Computed properties of RuFeP2 (Pmc21)

The starting structure is a calculated one from the Open Quantum Materials Database.

The geometry is from r2SCAN (our DFT code, 500 eV cutoff) under symmetry constraints. Values from the hybrid HSE06 (our DFT code), PBEsol (our DFT code) and the machine-learned potential SevenNet-0 follow a separate relaxation.

Computing times, on virtual CPUs of a shared AMD EPYC server
Method | k-points | One run
r2SCAN (our DFT code) | 11×6×7 | 4.6 min on 1 CPU
PBEsol (our DFT code) | 11×6×7 | 1.8 min on 1 CPU
MS-B86bl (VASP) | 11×6×7 | not given
r2SCAN+rVV10 (VASP) | 11×6×7 | not given
HSE06 (our DFT code) | 9×5×6 | 3.8 min on 8 CPUs
SevenNet-0 | n/a | under 1 s on 1 CPU
PBEsol+DMFT (w2dynamics) | 12×6×6 | not given
One run is the wall time to compute the 8-atom cell from scratch, at fixed geometry with those k-points, plus any analysis of its bands, orbitals and charges, which differs between methods. DMFT's k-points and times are for primitive cells, which can have fewer atoms, and one run covers its bands and all the iterations of its loop.

r2SCAN tends to overstate a metal's moments. The formation energy's elemental references include orthorhombic P. HSE06 tends to make a metal's bands too wide and its moments too large, so a GGA is often nearer to measurement. The density of states is a broadened average over interpolated bands, and can be 20% or more from the value at the Fermi level itself. The spins were started parallel, and another order may lie lower.

Property | r2SCAN | HSE06 | PBEsol | SevenNet-0
Formation energy (eV/atom) | −0.511 | n/a | −0.702 | −0.609
Spin moment per atom (μB) | 0.02 | 0.23 | 0.03 | n/a
Volume per atom (Å³) | 12.32 | n/a | 12.02 | 12.51
Bulk modulus (GPa) | 210 | n/a | 235 | 201
Density of states within 0.4 eV of E_F (states/eV per atom) | 0.31 | 0.19 | 0.48 | n/a
Shear modulus (GPa) | 123 | n/a | 124 | 65

It has no band gap in r2SCAN, and the states at the Fermi level are mainly Ru d and Fe d. It has none in HSE06 either. LDA in the program GPAW has no result, as it didn't converge within the allowed steps. Dynamical mean-field theory (PBEsol+DMFT in w2dynamics; U = 6.6 eV and J = 0.82 eV on Fe d; U = 4.7 eV and J = 0.62 eV on Ru d; a static U of 2 eV on P p) describes the paramagnet at 600 K. Such results depend on U and J, and some true Mott insulators stay metals. The paramagnet is a Fermi liquid. It has a mass enhancement of 1.4 and no large unscreened d moment.

At 0 K, PBEsol finds no imaginary vibration at the zone centre.

The crystal is orthorhombic (Pmc21). Its primitive cell in POSCAR format:
RuFeP2
1.0
3.1068 0 0
0 5.9493 0
0 0 5.3312
P Fe Ru
4 2 2
Direct
0 0.3037 0.3097
0 0.6963 0.8097
0.5 0.1704 0.688
0.5 0.8296 0.188
0 0.0327 0.0027
0 0.9673 0.5027
0.5 0.4388 0.9965
0.5 0.5612 0.4965